Relaxed structures: FePd3

In FePd3, one Pd atom in 24 (site 3 of 3) was replaced by Ag or Cd. All runs used one cell of 32 atoms, in which the atoms and the lattice relaxed.

FePd3 (C2/m), spin-polarized, relaxed in r2SCAN:
{"group": "C2/m", "cell": {"a": 5.475, "b": 5.475, "c": 8.154, "beta": 109.61}, "sites": [["Fe", "4i", 0.1267, 0, 0.2534], ["Pd", "4e", 0.25, 0.25, 0], ["Pd", "4h", 0, 0.25, 0.5], ["Pd", "4i", 0.1243, 0.5, 0.2489]]}

FePd3 (started in C2/m), spin-polarized, relaxed in PBEsol (doubtful: it relaxed to a cell whose proportions differ from the given one's by over 8%):
{"group": "I4/mmm", "cell": {"a": 3.83, "c": 15.273}, "sites": [["Fe", "4e", 0, 0, 0.1268], ["Pd", "4c", 0, 0.5, 0], ["Pd", "4d", 0, 0.5, 0.25], ["Pd", "4e", 0, 0, 0.3757]]}

Ag substituting for Pd (site 3 of 3) in FePd3 (C2/m), 1 in 24, spin-polarized, relaxed in r2SCAN:
32
Lattice="7.7797 0.0002 -0.0006 -0.0002 -7.7797 -0.0006 1.9454 -1.9454 -7.645" pbc="T T T"
Pd 1.955 -7.78 -7.644
Pd 3.89 -5.834 -7.643
Pd 1.946 -3.891 -7.639
Pd 5.834 -3.89 -7.643
Pd 7.78 -1.955 -7.644
Pd 3.891 -1.946 -7.639
Pd 7.777 -7.777 -5.756
Pd 3.893 -7.777 -5.738
Fe 1.944 -5.836 -5.709
Fe 5.836 -5.836 -5.697
Pd 3.893 -3.893 -5.739
Pd 7.777 -3.893 -5.738
Fe 1.945 -1.945 -5.707
Fe 5.836 -1.944 -5.709
Pd 1.943 -7.782 -3.83
Pd 5.837 -7.788 -3.824
Pd 3.881 -5.836 -3.82
Pd 7.788 -5.837 -3.824
Pd 1.944 -3.888 -3.826
Pd 5.836 -3.881 -3.82
Pd 3.888 -1.944 -3.826
Pd 7.782 -1.943 -3.83
Fe 3.852 -7.817 -1.938
Fe 7.818 -7.818 -1.938
Pd 1.943 -5.836 -1.906
Ag 5.836 -5.836 -1.905
Fe 3.853 -3.853 -1.94
Fe 7.817 -3.852 -1.938
Pd 1.944 -1.944 -1.904
Pd 5.836 -1.943 -1.906
Pd 3.88 -5.834 -0.002
Pd 5.834 -3.88 -0.002

Ag substituting for Pd (site 3 of 3) in FePd3 (C2/m), 1 in 24, spin-polarized, relaxed in PBEsol (doubtful: it relaxed to a cell whose proportions differ from the given one's by over 8%):
32
Lattice="7.6814 0.0005 -0.0004 -0.0005 -7.6814 -0.0004 1.9206 -1.9206 -7.6253" pbc="T T T"
Pd 1.929 -7.681 -7.623
Pd 5.752 -7.681 -7.623
Pd 3.841 -5.761 -7.622
Pd 7.681 -5.752 -7.623
Pd 1.921 -3.841 -7.622
Pd 5.761 -3.841 -7.622
Pd 3.841 -1.921 -7.622
Pd 7.681 -1.929 -7.623
Pd 3.841 -7.681 -5.726
Pd 7.681 -7.681 -5.741
Fe 1.919 -5.762 -5.694
Fe 5.762 -5.762 -5.682
Pd 3.841 -3.841 -5.727
Pd 7.681 -3.841 -5.726
Fe 1.92 -1.92 -5.691
Fe 5.762 -1.919 -5.694
Pd 1.918 -7.684 -3.816
Pd 5.762 -7.69 -3.817
Pd 3.831 -5.761 -3.815
Pd 7.69 -5.762 -3.817
Pd 1.92 -3.838 -3.814
Pd 5.761 -3.831 -3.815
Pd 3.838 -1.92 -3.814
Pd 7.684 -1.918 -3.816
Fe 3.808 -7.713 -1.933
Fe 7.713 -7.713 -1.934
Pd 1.92 -5.761 -1.899
Ag 5.761 -5.761 -1.901
Fe 3.809 -3.809 -1.935
Fe 7.713 -3.808 -1.933
Pd 1.92 -1.92 -1.896
Pd 5.761 -1.92 -1.899

Cd substituting for Pd (site 3 of 3) in FePd3 (C2/m), 1 in 24, spin-polarized, relaxed in r2SCAN:
32
Lattice="7.8144 0.0003 -0.0007 -0.0003 -7.8144 -0.0007 1.9542 -1.9542 -7.6087" pbc="T T T"
Pd 1.97 -7.815 -7.607
Pd 1.956 -3.909 -7.594
Pd 3.909 -1.956 -7.594
Pd 7.815 -1.97 -7.607
Pd 3.919 -7.804 -5.708
Pd 7.805 -7.805 -5.737
Fe 1.953 -5.862 -5.688
Fe 5.862 -5.862 -5.663
Pd 3.919 -3.919 -5.707
Pd 7.804 -3.919 -5.708
Fe 1.953 -1.953 -5.678
Fe 5.862 -1.953 -5.688
Pd 1.95 -7.815 -3.824
Pd 5.865 -7.824 -3.798
Pd 3.897 -5.862 -3.788
Pd 7.824 -5.865 -3.798
Pd 1.952 -3.907 -3.815
Pd 5.862 -3.897 -3.788
Pd 3.907 -1.952 -3.815
Pd 7.815 -1.95 -3.824
Fe 3.836 -7.883 -1.929
Fe 7.885 -7.885 -1.927
Pd 1.947 -5.866 -1.899
Cd 5.866 -5.866 -1.888
Fe 3.838 -3.838 -1.933
Fe 7.883 -3.836 -1.929
Pd 1.949 -1.949 -1.9
Pd 5.866 -1.947 -1.899
Pd 3.89 -5.86 -0.014
Pd 1.953 -3.906 0
Pd 5.86 -3.89 -0.014
Pd 3.906 -1.953 0

Cd substituting for Pd (site 3 of 3) in FePd3 (C2/m), 1 in 24, spin-polarized, relaxed in PBEsol (doubtful: it relaxed to a cell whose proportions differ from the given one's by over 8%):
32
Lattice="7.7035 0.0004 -0.0005 -0.0004 -7.7035 -0.0005 1.9263 -1.9263 -7.6124" pbc="T T T"
Pd 1.941 -7.704 -7.611
Pd 3.852 -5.777 -7.608
Pd 1.927 -3.853 -7.604
Pd 5.777 -3.852 -7.608
Pd 3.853 -1.927 -7.604
Pd 7.704 -1.941 -7.611
Pd 3.856 -7.699 -5.715
Pd 7.7 -7.7 -5.738
Fe 1.924 -5.779 -5.689
Fe 5.779 -5.779 -5.666
Pd 3.856 -3.856 -5.716
Pd 7.699 -3.856 -5.715
Fe 1.925 -1.925 -5.679
Fe 5.779 -1.924 -5.689
Pd 1.923 -7.706 -3.818
Pd 5.78 -7.714 -3.808
Pd 3.841 -5.778 -3.802
Pd 7.714 -5.78 -3.808
Pd 1.925 -3.85 -3.813
Pd 5.778 -3.841 -3.802
Pd 3.85 -1.925 -3.813
Pd 7.706 -1.923 -3.818
Fe 3.79 -7.764 -1.929
Fe 7.765 -7.765 -1.928
Pd 1.924 -5.779 -1.897
Cd 5.779 -5.779 -1.893
Fe 3.791 -3.791 -1.933
Fe 7.764 -3.79 -1.929
Pd 1.924 -1.924 -1.892
Pd 5.779 -1.924 -1.897
Pd 3.836 -5.777 -0.003
Pd 5.777 -3.836 -0.003
